Relaxed structures: Nb3V2CN4

In Nb3V2CN4, every Nb atom was replaced by Zr or Hf. Each began in the structure of Nb3V2CN4, and the atoms and the lattice relaxed within its symmetry.

Zr3V2CN4 (P3m1), spin-polarized, relaxed in HSE06 (doubtful):
{"group": "P3m1", "cell": {"a": 2.992, "c": 14.039}, "sites": [["C", "1b", "1/3", "2/3", 0.8223], ["N", "1b", "1/3", "2/3", 0.0036], ["N", "1b", "1/3", "2/3", 0.181], ["N", "1b", "1/3", "2/3", 0.3934], ["N", "1b", "1/3", "2/3", 0.6029], ["V", "1c", "2/3", "1/3", 0.092], ["V", "1c", "2/3", "1/3", 0.9079], ["Zr", "1c", "2/3", "1/3", 0.2887], ["Zr", "1c", "2/3", "1/3", 0.4995], ["Zr", "1c", "2/3", "1/3", 0.7086]]}

Hf3V2CN4 (P3m1), spin-polarized, relaxed in HSE06 (doubtful):
{"group": "P3m1", "cell": {"a": 2.978, "c": 13.98}, "sites": [["C", "1b", "1/3", "2/3", 0.8205], ["Hf", "1c", "2/3", "1/3", 0.2887], ["Hf", "1c", "2/3", "1/3", 0.4996], ["Hf", "1c", "2/3", "1/3", 0.7093], ["N", "1b", "1/3", "2/3", 0.0036], ["N", "1b", "1/3", "2/3", 0.1826], ["N", "1b", "1/3", "2/3", 0.3936], ["N", "1b", "1/3", "2/3", 0.6028], ["V", "1c", "2/3", "1/3", 0.092], ["V", "1c", "2/3", "1/3", 0.9073]]}

Hf3V2CN4 (P3m1), held on the lattice of Nb3V2CN4, spin-polarized, relaxed in PBEsol:
{"group": "P3m1", "cell": {"a": 2.878, "c": 13.811}, "sites": [["C", "1b", "1/3", "2/3", 0.8202], ["Hf", "1c", "2/3", "1/3", 0.2897], ["Hf", "1c", "2/3", "1/3", 0.4992], ["Hf", "1c", "2/3", "1/3", 0.7093], ["N", "1b", "1/3", "2/3", 0.0028], ["N", "1b", "1/3", "2/3", 0.1824], ["N", "1b", "1/3", "2/3", 0.3941], ["N", "1b", "1/3", "2/3", 0.6027], ["V", "1c", "2/3", "1/3", 0.0924], ["V", "1c", "2/3", "1/3", 0.9072]]}

Hf3V2CN4 (P3m1), held on the lattice of Nb3V2CN4, spin-polarized, relaxed in HSE06 (doubtful):
{"group": "P3m1", "cell": {"a": 2.877, "c": 13.799}, "sites": [["C", "1b", "1/3", "2/3", 0.8212], ["Hf", "1c", "2/3", "1/3", 0.2889], ["Hf", "1c", "2/3", "1/3", 0.4996], ["Hf", "1c", "2/3", "1/3", 0.7093], ["N", "1b", "1/3", "2/3", 0.0032], ["N", "1b", "1/3", "2/3", 0.1814], ["N", "1b", "1/3", "2/3", 0.3936], ["N", "1b", "1/3", "2/3", 0.6031], ["V", "1c", "2/3", "1/3", 0.0921], ["V", "1c", "2/3", "1/3", 0.9077]]}
